Crystal record: CuCoMn3O6 (R-3c)

The starting structure is that of Ca3Co2O6 (R-3c), with Ca replaced by Mn, and the Co on one of its sites replaced by Cu.

Method
VASP relaxed the atoms and the lattice in PBE+U, with PBE PAW potentials (O, Mn_pv, Co, Cu), a 520 eV cutoff, Gaussian smearing of 0.05 eV, U = 3.9 eV on Mn d, U = 3.32 eV on Co d and 4×4×4 k-points along the computed cell's own vectors. r2SCAN was run once at that geometry, with no U, from the same starting spins. The spins are collinear and spin–orbit coupling is left out, so no moment has an orbital part. An atom's moment is the part within a sphere round it, so the atoms' moments needn't add up to the cell's. In a test, such moments on V to Ni lay typically 0.2 to 0.4 μB from measured ordered moments. In a test, a search of spin orders like the one below ended with antiparallel spins for three in four known antiferromagnets, and with parallel ones for seven in eight ferromagnets.

Computing times, on virtual CPUs of a shared server
Method | k-points | Work | Runs | Total CPU time
PBE+U (VASP) | 4×4×4 | 1 cell of 22 atoms, relaxed | 27 | 13 h
r2SCAN (VASP) | 4×4×4 | 1 cell of 22 atoms, fixed geometry | 1 | 44 min
A total includes any relaxation, mostly from another method's geometry, and further runs for band edges, spin states, other properties or references, whose cells and meshes can differ.

The PBE+U formation energy is against the pure elements, each relaxed by the same method but with no U on Mn or Co. It includes the fitted corrections of Wang et al. (2021) that the Materials Project uses: −0.687 eV for each O, −1.668 eV for each Mn and −1.638 eV for each Co. In a test on known compounds, such values lay typically 0.05 eV per atom from measured enthalpies, and over 0.18 in one case of ten. It doesn't show whether the crystal is stable against other compounds.

Structure
The crystal is trigonal, R-3c (No. 167, hexagonal axes), with a = 9.341 Å, c = 10.254 Å. These and the sites are of the conventional cell, and the computed one has 22 atoms.

Element | Site | Position | Spin moment in PBE+U (μB) | Spin moment in r2SCAN (μB)
O | 36f | 0.1857, 0.0996, 0.1274 | −0.12 | 0.09
Mn | 18e | 0, 0.6929, 1/4 | 4.53 | 4.40
Co | 6a | 0, 0, 1/4 | 0.20 | 0.28
Cu | 6b | 0, 0, 0 | −0.79 | 0.43

Results
Property | Method and value
Net spin moment of the 22-atom cell | PBE+U gives 26.00 μB, r2SCAN gives 30.77 μB
Formation energy | PBE+U gives −1.402 eV/atom
Volume | PBE+U gives 11.74 Å³ per atom

In PBE+U the state given has antiparallel spins that don't cancel, and a gap at the computed k-points. Its spins started with sizes of 5 μB on Mn, 0.6 μB on Co and 1 μB on Cu. The crystal was first relaxed from a start with parallel spins, and two other patterns of signs were then tried at that geometry. The first state is the one given. The nearest other had antiparallel spins that don't cancel, with a net moment of 6.32 μB for this cell, and lay 37 meV per atom of Cu or Mn above it. An order that wasn't tried may lie lower. The same was done from high starting moments on Co, which ended 5 meV per atom higher, with up to 2.9 μB on Co. The relaxation kept the symmetry of the atoms and their starting spins. Any distortions of under 0.02 Å were then averaged out. r2SCAN reached another spin state than PBE+U did.